Computed properties of HgGa2S2Se2 (C2)

The starting structure is a calculated one from the Open Quantum Materials Database.

How was it computed?
Our DFT code relaxed the cell in r2SCAN, with our DFT code's soft PAW datasets, plane waves to 500 eV, Gaussian smearing of 0.02 eV. A copy was also relaxed with PBEsol (our DFT code), the machine-learned potential PET-OMat-S and vdW-DF3-opt2 (Quantum ESPRESSO).

Computing times, on virtual CPUs of a shared AMD EPYC server
Method | k-points | One run
r2SCAN (our DFT code) | 5×5×6 | 91 s on 1 CPU
r2SCAN (VASP) | 5×5×6 | not given
PBEsol (our DFT code) | 5×5×6 | 60 s on 1 CPU
vdW-DF3-opt2 (Quantum ESPRESSO) | 5×5×6 | not given
r2SCAN (our DFT code, second run) | 5×5×6 | 54 s on 1 CPU
HSE06 (our DFT code) | 2×2×2 | 32 s on 1 CPU
DSH (VASP) | 3×3×4 | not given
PET-OMat-S | n/a | under 1 s on 1 CPU
One run is the wall time to compute the 7-atom cell from scratch, at fixed geometry with those k-points, plus any analysis of its bands, orbitals and charges, which differs between methods. One run of DSH (VASP) leaves out the run for its permittivity. Semilocal runs correct the energies, forces and stresses of HSE06 (our DFT code) for a coarse k-mesh, and a single run's time leaves them out.

The formation energy's elemental references include the S8 molecule. vdW-DF3-opt2 is a nonlocal van der Waals functional of the third generation, whose exchange and kernel were fitted together to molecular dimers.

What does the calculation predict?
Property | r2SCAN | PBEsol | PET-OMat-S | vdW-DF3-opt2
Formation energy (eV/atom) | −0.651 | −0.538 | −0.520 | −0.549
Bulk modulus (GPa) | n/a | 39 | 34 | 40
Shear modulus (GPa) | n/a | 22 | 20 | 21

What is known of its stability?
At 0 K, PBEsol finds no imaginary vibration at the zone centre.

Where are the atoms?
The crystal is monoclinic (C2). Its primitive cell in POSCAR format:
HgGa2S2Se2
1.0
3.9808 -5.2659 -0.0046
3.9808 5.2659 -0.0046
-3.9004 0 4.0939
S Ga Se Hg
2 2 2 1
Direct
0.8564 0.5859 0.9846
0.4141 0.1436 0.0154
0.5035 0.4965 0
0.7448 0.2552 0.5
0.5799 0.86 0.4618
0.14 0.4201 0.5382
0.0004 0.9996 0

Ga has 2 S at 2.29 to 2.30 and 2 Se at 2.41 to 2.42 Å; Hg has 2 S at 2.59 and 2 Se at 2.65 Å.